Relaxed structures: ScHfPt4In2

In ScHfPt4In2, one Hf atom in 4 was replaced by Ti or W. All runs used one cell of 32 atoms, in which the atoms and the lattice relaxed.

ScHfPt4In2 (P-6m2), relaxed in r2SCAN:
{"group": "P-6m2", "cell": {"a": 4.471, "c": 8.591}, "sites": [["Hf", "1f", "2/3", "1/3", 0.5], ["In", "2h", "1/3", "2/3", 0.2424], ["Pt", "2g", 0, 0, 0.3433], ["Pt", "2i", "2/3", "1/3", 0.1616], ["Sc", "1a", 0, 0, 0]]}

ScHfPt4In2 (P-6m2), relaxed in PBEsol:
{"group": "P-6m2", "cell": {"a": 4.458, "c": 8.497}, "sites": [["Hf", "1d", "1/3", "2/3", 0.5], ["In", "2i", "2/3", "1/3", 0.2419], ["Pt", "2g", 0, 0, 0.3424], ["Pt", "2h", "1/3", "2/3", 0.162], ["Sc", "1a", 0, 0, 0]]}

ScHfPt4In2 (P-6m2), relaxed in HSE06:
{"group": "P-6m2", "cell": {"a": 4.474, "c": 8.579}, "sites": [["Hf", "1d", "1/3", "2/3", 0.5], ["In", "2i", "2/3", "1/3", 0.2415], ["Pt", "2g", 0, 0, 0.3422], ["Pt", "2h", "1/3", "2/3", 0.1633], ["Sc", "1a", 0, 0, 0]]}

Ti substituting for Hf in ScHfPt4In2 (P-6m2), 1 in 4, relaxed in r2SCAN:
{"group": "P-6m2", "cell": {"a": 8.934, "c": 8.557}, "sites": [["Hf", "3k", 0.5004, 0.0008, 0.5], ["In", "2i", "2/3", "1/3", 0.2434], ["In", "6n", 0.1664, 0.3327, 0.2454], ["Pt", "2g", 0, 0, 0.1636], ["Pt", "2h", "1/3", "2/3", 0.3429], ["Pt", "6n", 0.0003, 0.5002, 0.1617], ["Pt", "6n", 0.332, 0.166, 0.3437], ["Sc", "1c", "1/3", "2/3", 0], ["Sc", "3j", 0.3317, 0.1658, 0], ["Ti", "1b", 0, 0, 0.5]]}

Ti substituting for Hf in ScHfPt4In2 (P-6m2), 1 in 4, relaxed in PBEsol:
{"group": "P-6m2", "cell": {"a": 8.906, "c": 8.466}, "sites": [["Hf", "3k", 0.1663, 0.3325, 0.5], ["In", "2g", 0, 0, 0.2433], ["In", "6n", 0.5003, 0.0006, 0.245], ["Pt", "2h", "1/3", "2/3", 0.3421], ["Pt", "2i", "2/3", "1/3", 0.1641], ["Pt", "6n", 0.1668, 0.3336, 0.162], ["Pt", "6n", 0.3349, 0.1674, 0.3429], ["Sc", "1c", "1/3", "2/3", 0], ["Sc", "3j", 0.335, 0.1675, 0], ["Ti", "1f", "2/3", "1/3", 0.5]]}

Ti substituting for Hf in ScHfPt4In2 (P-6m2), 1 in 4, relaxed in HSE06:
{"group": "P-6m2", "cell": {"a": 8.94, "c": 8.536}, "sites": [["Hf", "3k", 0.5007, 0.0014, 0.5], ["In", "2i", "2/3", "1/3", 0.2415], ["In", "6n", 0.1665, 0.3329, 0.245], ["Pt", "2g", 0, 0, 0.1662], ["Pt", "2h", "1/3", "2/3", 0.3418], ["Pt", "6n", 0.0003, 0.5001, 0.1635], ["Pt", "6n", 0.3316, 0.1658, 0.3426], ["Sc", "1c", "1/3", "2/3", 0], ["Sc", "3j", 0.3307, 0.1654, 0], ["Ti", "1b", 0, 0, 0.5]]}

W substituting for Hf in ScHfPt4In2 (P-6m2), 1 in 4, relaxed in r2SCAN:
{"group": "P-6m2", "cell": {"a": 8.927, "c": 8.538}, "sites": [["Hf", "3k", 0.0026, 0.5013, 0.5], ["In", "2i", "2/3", "1/3", 0.2542], ["In", "6n", 0.1674, 0.3347, 0.2388], ["Pt", "2g", 0, 0, 0.165], ["Pt", "2h", "1/3", "2/3", 0.3429], ["Pt", "6n", 0.3228, 0.1614, 0.3448], ["Pt", "6n", 0.5012, 0.0025, 0.1632], ["Sc", "1c", "1/3", "2/3", 0], ["Sc", "3j", 0.3351, 0.1676, 0], ["W", "1b", 0, 0, 0.5]]}

W substituting for Hf in ScHfPt4In2 (P-6m2), 1 in 4, relaxed in PBEsol:
{"group": "P-6m2", "cell": {"a": 8.897, "c": 8.451}, "sites": [["Hf", "3k", 0.1681, 0.3363, 0.5], ["In", "2g", 0, 0, 0.2564], ["In", "6n", 0.0015, 0.5008, 0.237], ["Pt", "2h", "1/3", "2/3", 0.3422], ["Pt", "2i", "2/3", "1/3", 0.1653], ["Pt", "6n", 0.1652, 0.3304, 0.1634], ["Pt", "6n", 0.3441, 0.1721, 0.344], ["Sc", "1c", "1/3", "2/3", 0], ["Sc", "3j", 0.331, 0.1655, 0], ["W", "1f", "2/3", "1/3", 0.5]]}

W substituting for Hf in ScHfPt4In2 (P-6m2), 1 in 4, relaxed in HSE06:
{"group": "P-6m2", "cell": {"a": 8.929, "c": 8.517}, "sites": [["Hf", "3k", 0.0035, 0.5018, 0.5], ["In", "2i", "2/3", "1/3", 0.2548], ["In", "6n", 0.1673, 0.3346, 0.2378], ["Pt", "2g", 0, 0, 0.1668], ["Pt", "2h", "1/3", "2/3", 0.3418], ["Pt", "6n", 0.3221, 0.161, 0.344], ["Pt", "6n", 0.5013, 0.0026, 0.1646], ["Sc", "1c", "1/3", "2/3", 0], ["Sc", "3j", 0.3351, 0.1676, 0], ["W", "1b", 0, 0, 0.5]]}
